Relaxed structures: HgSnS

In HgSnS, every Hg atom was replaced by Zn or Cd. Each began in the structure of HgSnS, and the atoms and the lattice relaxed within its symmetry.

HgSnS (P21/m), relaxed in PBEsol:
{"group": "P2_1/m", "cell": {"a": 6.249, "b": 3.974, "c": 6.907, "beta": 113.86}, "sites": [["Hg", "2e", 0.0732, 0.75, 0.3757], ["S", "2e", 0.4987, 0.75, 0.777], ["Sn", "2e", 0.2396, 0.75, 0.9993]]}

ZnSnS (P21/m), held on the lattice of HgSnS, relaxed in PBEsol:
{"group": "P2_1/m", "cell": {"a": 6.28, "b": 3.993, "c": 6.837, "beta": 114.23}, "sites": [["S", "2e", 0.4905, 0.75, 0.7742], ["Sn", "2e", 0.2263, 0.75, 0.0006], ["Zn", "2e", 0.109, 0.75, 0.4666]]}
